Trigonal InGaAl2O6 from first principles

The starting structure is that of Al2O3 (R3m), with 1/4 of the Al replaced by Ga and 1/4 of the Al replaced by In in one ordered arrangement.

Structure relaxed by r2SCAN in our DFT code. Also run on that structure: G0W0@r2SCAN (VASP). Relaxed separately: PBEsol (our DFT code).

Computing times, on virtual CPUs of a shared AMD EPYC server
Method | k-points | One run
r2SCAN (our DFT code) | 8×8×8 | 64 s on 1 CPU
PBEsol (our DFT code) | 8×8×8 | 36 s on 1 CPU
r2SCAN+D3(BJ) (our DFT code) | 8×8×8 | 47 s on 1 CPU
HSE06 (our DFT code) | 5×5×5 | 43 s on 2 CPUs
RS-DDH (our DFT code) | 5×5×5 | 60 s on 2 CPUs
G0W0@r2SCAN (VASP) | 5×5×5 | not given
evGW@r2SCAN (VASP) | 4×4×4 | not given
G0W0+BSE (VASP) | 8×8×8 | not given
One run is the wall time to compute the 10-atom cell from scratch, at fixed geometry with those k-points, plus any analysis of its bands, orbitals and charges, which differs between methods. One run of RS-DDH (our DFT code) leaves out the run for its permittivity. The time of a method with +BSE in its name includes its semilocal bands and screening, but not the run whose gap it borrows.

The G0W0@r2SCAN gap is rough, as its basis and k-mesh aren't fully converged.

The crystal is trigonal (R3m). Its primitive cell in POSCAR format:
InGaAl2O6
1.0
1.578 2.7332 0
-1.578 2.7332 0
0 -1.8221 11.9346
O Al Ga In
6 2 1 1
Direct
0.4892 0.4892 0.4675
0.2096 0.2096 0.6289
0.1029 0.1029 0.3087
0.9825 0.9825 0.9476
0.7057 0.7057 0.117
0.5935 0.5935 0.7805
0.1565 0.1565 0.4694
0.9024 0.9024 0.7071
0.65 0.65 0.95
0.4048 0.4048 0.2143

In has 6 O at 2.14 to 2.16 Å; Ga has 5 O at 1.82 to 2.02 Å.

Band gap (eV): r2SCAN gives 3.05, G0W0@r2SCAN gives 4.60, PBEsol gives 2.32
Formation energy (eV/atom): r2SCAN gives −2.511, PBEsol gives −2.324
Volume per atom (Å³): r2SCAN gives 10.29, PBEsol gives 10.35
Mean static permittivity: r2SCAN gives 13.3, PBEsol gives 13.9
Bulk modulus (GPa): PBEsol gives 202
Harmonic-mean electron mass (m_e): r2SCAN gives 0.328, PBEsol gives 0.289

In r2SCAN the gap is indirect; the valence edge is mainly O p; the conduction edge is mainly O s, Ga s and In s. evGW@r2SCAN tends to overestimate gaps. The self-consistent evGW@r2SCAN in the program VASP gives a band gap of 4.99 eV. Excitons were added by the Bethe-Salpeter equation (G0W0+BSE, in VASP), on r2SCAN bands moved rigidly to the gap of G0W0@r2SCAN. The equation's k-mesh and limited bands can put its refractive index 5% off, or 10% near the absorption edge. Too narrow a borrowed gap puts the excitons too low by as much, and an index too high. In G0W0+BSE, the mean refractive index at 589 nm is 1.86.

At 0 K, r2SCAN finds no imaginary vibration at the zone centre.